Relaxed structures: PtNi3Al4

Shear strain was applied to PtNi3Al4 between [001] and [110]. The strain is the decrease of the right angle between them, in hundredths of a radian. Indices refer to the conventional cell of the ordered crystal (P4/mmm). Only the atoms relaxed in the strained cells.

PtNi3Al4 (P4/mmm), +1.8% shear strain between [001] and [110], relaxed in r2SCAN (VASP):
{"group": "C2/m", "cell": {"a": 4.074, "b": 4.074, "c": 11.944, "beta": 91.03}, "sites": [["Al", "4i", 0.0003, 0.5, 0.1196], ["Al", "4i", 0.001, 0.5, 0.3577], ["Ni", "2a", 0, 0, 0], ["Ni", "4i", 0.001, 0, 0.2387], ["Pt", "2c", 0, 0, 0.5]]}

PtNi3Al4 (P4/mmm), +1.8% shear strain between [001] and [110], relaxed in PBEsol (VASP):
{"group": "C2/m", "cell": {"a": 4.073, "b": 4.072, "c": 11.944, "beta": 91.03}, "sites": [["Al", "4i", 0.0004, 0.5, 0.1197], ["Al", "4i", 0.0009, 0.5, 0.358], ["Ni", "2a", 0, 0, 0], ["Ni", "4i", 0.001, 0, 0.2388], ["Pt", "2c", 0, 0, 0.5]]}

PtNi3Al4 (P4/mmm), +3.6% shear strain between [001] and [110], relaxed in r2SCAN (VASP):
{"group": "C2/m", "cell": {"a": 4.075, "b": 4.074, "c": 11.945, "beta": 92.06}, "sites": [["Al", "4i", 0.0007, 0.5, 0.1196], ["Al", "4i", 0.002, 0.5, 0.3576], ["Ni", "2a", 0, 0, 0], ["Ni", "4i", 0.0019, 0, 0.2386], ["Pt", "2c", 0, 0, 0.5]]}

PtNi3Al4 (P4/mmm), +3.6% shear strain between [001] and [110], relaxed in PBEsol (VASP):
{"group": "C2/m", "cell": {"a": 4.073, "b": 4.072, "c": 11.945, "beta": 92.06}, "sites": [["Al", "4i", 0.0007, 0.5, 0.1197], ["Al", "4i", 0.0018, 0.5, 0.3579], ["Ni", "2a", 0, 0, 0], ["Ni", "4i", 0.0019, 0, 0.2387], ["Pt", "2c", 0, 0, 0.5]]}

PtNi3Al4 (P4/mmm), +5.4% shear strain between [001] and [110], relaxed in r2SCAN (VASP):
{"group": "C2/m", "cell": {"a": 4.076, "b": 4.074, "c": 11.948, "beta": 93.09}, "sites": [["Al", "4i", 0.0011, 0.5, 0.1195], ["Al", "4i", 0.0031, 0.5, 0.3574], ["Ni", "2a", 0, 0, 0], ["Ni", "4i", 0.003, 0, 0.2384], ["Pt", "2c", 0, 0, 0.5]]}

PtNi3Al4 (P4/mmm), +5.4% shear strain between [001] and [110], relaxed in PBEsol (VASP):
{"group": "C2/m", "cell": {"a": 4.074, "b": 4.072, "c": 11.948, "beta": 93.09}, "sites": [["Al", "4i", 0.0011, 0.5, 0.1196], ["Al", "4i", 0.0028, 0.5, 0.3577], ["Ni", "2a", 0, 0, 0], ["Ni", "4i", 0.0029, 0, 0.2386], ["Pt", "2c", 0, 0, 0.5]]}
